Crystal record: HfV2SiC4 (P3m1)

HfV2SiC4 was derived from HfTi2SiC4 (P3m1; itself made from SiC by substitution) by replacing Ti by V.

Method
VASP relaxed the cell in r2SCAN, with PBE PAW potentials (C, Si, V_sv, Hf_pv), a 520 eV cutoff, Gaussian smearing of 0.1 eV. A copy was also relaxed with PBEsol (VASP) and the machine-learned potential PET-OMAD-S.

Computing times, on virtual CPUs of a shared Intel Xeon server
Method | k-points | One run
r2SCAN (VASP) | 12×12×4 | not given
r2SCAN (GPAW) | 12×12×4 | 2.5 min on 6 CPUs
PBEsol (VASP) | 12×12×4 | not given
r2SCAN-L (VASP) | 12×12×4 | not given
MN12-SX (VASP) | 7×7×2 | not given
HSE06 (VASP) | 7×7×2 | not given
PET-OMAD-S | n/a | under 1 s on 1 CPU
One run is the wall time to compute the 8-atom cell from scratch, at fixed geometry with those k-points, plus any analysis of its bands, orbitals and charges, which differs between methods.

The formation energy's elemental references include diamond-cubic C. The density of states is a broadened average over interpolated bands, and can be 20% or more from the value at the Fermi level itself.

Structure
The crystal is trigonal (P3m1). Its primitive cell in JSON:
{"lattice_angstrom": [[3.3179, 0.0, 0.0], [-1.659, 2.8734, 0.0], [0.0, 0.0, 10.1503]], "species": ["C", "C", "C", "C", "Si", "V", "V", "Hf"], "fractional": [[0.6667, 0.3333, 0.7371], [0.3333, 0.6667, 0.2719], [0.0, 0.0, 0.5092], [0.0, 0.0, 0.9615], [0.3333, 0.6667, 0.453], [0.6667, 0.3333, 0.926], [0.0, 0.0, 0.7073], [0.0, 0.0, 0.186]]}

Properties
Property | Method and value
Formation energy (eV/atom) | r2SCAN gives −0.144, PBEsol gives 0.003, PET-OMAD-S gives −0.012
Volume per atom (Å³) | r2SCAN gives 12.10, PBEsol gives 11.79, PET-OMAD-S gives 11.85
Bulk modulus (GPa) | PET-OMAD-S gives 180
Density of states at E_F (states/eV per atom) | r2SCAN gives 0.54, PBEsol gives 0.66

It has no band gap in r2SCAN, and the states at the Fermi level are mainly V d.

Stability
At 0 K, PET-OMAD-S finds no imaginary vibration in a supercell of 32 atoms.